ZrMo3S4Se2Te2 (P1)

This crystal was derived from Mo2S2SeTe (Cm; itself made from MoS2 by substitution) by replacing 25% of the Mo by Zr in an ordered pattern.

How was it computed?
Structure relaxed by r2SCAN+D3(BJ) in our DFT code. Relaxed separately: rVV10 (our DFT code).

Computing times, on virtual CPUs of a shared AMD EPYC server
Method | k-points | One run
r2SCAN+D3(BJ) (our DFT code) | 5×5×5 | 3.2 min on 1 CPU
r2SCAN+D3(BJ) (VASP) | 5×5×5 | not given
rVV10 (our DFT code) | 5×5×5 | 1.8 min on 1 CPU
MS0 (VASP) | 5×5×5 | not given
HSE06+D3(BJ) (our DFT code) | 5×5×5 | 3.3 min on 6 CPUs
One run is the wall time to compute the 12-atom cell from scratch, at fixed geometry with those k-points, plus any analysis of its bands, orbitals and charges, which differs between methods.

The formation energy's elemental references include the S8 molecule. The density of states is a broadened average over interpolated bands, and can be 20% or more from the value at the Fermi level itself.

Where are the atoms?
The crystal is triclinic, P1 (No. 1), with a = 6.576 Å, b = 6.808 Å, c = 6.817 Å, α = 60.1°, β = 75.3°, γ = 75.0°. Its sites are S (0.755, 0.867, 0.389), (0.767, 0.374, 0.367), (0.741, 0.392, 0.869), (0.740, 0.870, 0.869); Se (0.254, 0.786, 0.789), (0.253, 0.300, 0.788); Zr (0.974, 0.007, 0.999); Mo (0.983, 0.512, 0.986), (0.981, 0.500, 0.513), (0.982, 0.995, 0.514); Te (0.287, 0.778, 0.300), (0.275, 0.288, 0.286).

What does the calculation predict?
Property | Method and value
Formation energy (eV/atom) | r2SCAN+D3(BJ) gives −0.865, rVV10 gives −0.745
Volume per atom (Å³) | r2SCAN+D3(BJ) gives 21.05, rVV10 gives 21.85
Density of states within 0.4 eV of E_F (states/eV per atom) | r2SCAN+D3(BJ) gives 0.56, rVV10 gives 0.63

It has no band gap in r2SCAN+D3(BJ).